Relaxed structures: ZrSn3S5Te3

In ZrSn3S5Te3, every Zr atom was replaced by Ti, Ge or Hf. Each began in the structure of ZrSn3S5Te3, and the atoms and the lattice relaxed within its symmetry.

TiSn3S5Te3 (P3m1), relaxed in rev-vdW-DF2 (VASP):
{"group": "P3m1", "cell": {"a": 3.744, "c": 25.1}, "sites": [["S", "1a", 0, 0, 0.8746], ["S", "1b", "1/3", "2/3", 0.2474], ["S", "1b", "1/3", "2/3", 0.5147], ["S", "1b", "1/3", "2/3", 0.7577], ["S", "1b", "1/3", "2/3", 0.9858], ["Sn", "1a", 0, 0, 0.0442], ["Sn", "1c", "2/3", "1/3", 0.3065], ["Sn", "1c", "2/3", "1/3", 0.8164], ["Te", "1a", 0, 0, 0.386], ["Te", "1c", "2/3", "1/3", 0.1242], ["Te", "1c", "2/3", "1/3", 0.6328], ["Ti", "1a", 0, 0, 0.5597]]}

GeSn3S5Te3 (P3m1), relaxed in rev-vdW-DF2 (VASP):
{"group": "P3m1", "cell": {"a": 3.75, "c": 25.169}, "sites": [["Ge", "1a", 0, 0, 0.5586], ["S", "1a", 0, 0, 0.8762], ["S", "1b", "1/3", "2/3", 0.2479], ["S", "1b", "1/3", "2/3", 0.5058], ["S", "1b", "1/3", "2/3", 0.7595], ["S", "1b", "1/3", "2/3", 0.9876], ["Sn", "1a", 0, 0, 0.0457], ["Sn", "1c", "2/3", "1/3", 0.307], ["Sn", "1c", "2/3", "1/3", 0.8181], ["Te", "1a", 0, 0, 0.3858], ["Te", "1c", "2/3", "1/3", 0.1254], ["Te", "1c", "2/3", "1/3", 0.6324]]}

HfSn3S5Te3 (P3m1), relaxed in rev-vdW-DF2 (VASP):
{"group": "P3m1", "cell": {"a": 3.793, "c": 25.113}, "sites": [["Hf", "1a", 0, 0, 0.5626], ["S", "1a", 0, 0, 0.8762], ["S", "1b", "1/3", "2/3", 0.2448], ["S", "1b", "1/3", "2/3", 0.5111], ["S", "1b", "1/3", "2/3", 0.7607], ["S", "1b", "1/3", "2/3", 0.9863], ["Sn", "1a", 0, 0, 0.0442], ["Sn", "1c", "2/3", "1/3", 0.3033], ["Sn", "1c", "2/3", "1/3", 0.8188], ["Te", "1a", 0, 0, 0.3812], ["Te", "1c", "2/3", "1/3", 0.1228], ["Te", "1c", "2/3", "1/3", 0.6381]]}

GeSn3S5Te3 (P3m1), held on the lattice of ZrSn3S5Te3, relaxed in r2SCAN+D3(BJ) (VASP):
{"group": "P3m1", "cell": {"a": 3.802, "c": 25.191}, "sites": [["Ge", "1a", 0, 0, 0.5594], ["S", "1a", 0, 0, 0.873], ["S", "1b", "1/3", "2/3", 0.2513], ["S", "1b", "1/3", "2/3", 0.5071], ["S", "1b", "1/3", "2/3", 0.7605], ["S", "1b", "1/3", "2/3", 0.9914], ["Sn", "1a", 0, 0, 0.0478], ["Sn", "1c", "2/3", "1/3", 0.3086], ["Sn", "1c", "2/3", "1/3", 0.8169], ["Te", "1a", 0, 0, 0.3833], ["Te", "1c", "2/3", "1/3", 0.1229], ["Te", "1c", "2/3", "1/3", 0.6278]]}

GeSn3S5Te3 (P3m1), held on the lattice of ZrSn3S5Te3, relaxed in rev-vdW-DF2 (VASP):
{"group": "P3m1", "cell": {"a": 3.802, "c": 25.078}, "sites": [["Ge", "1a", 0, 0, 0.558], ["S", "1a", 0, 0, 0.8757], ["S", "1b", "1/3", "2/3", 0.2488], ["S", "1b", "1/3", "2/3", 0.5051], ["S", "1b", "1/3", "2/3", 0.7599], ["S", "1b", "1/3", "2/3", 0.9888], ["Sn", "1a", 0, 0, 0.0466], ["Sn", "1c", "2/3", "1/3", 0.3076], ["Sn", "1c", "2/3", "1/3", 0.8181], ["Te", "1a", 0, 0, 0.3854], ["Te", "1c", "2/3", "1/3", 0.125], ["Te", "1c", "2/3", "1/3", 0.631]]}
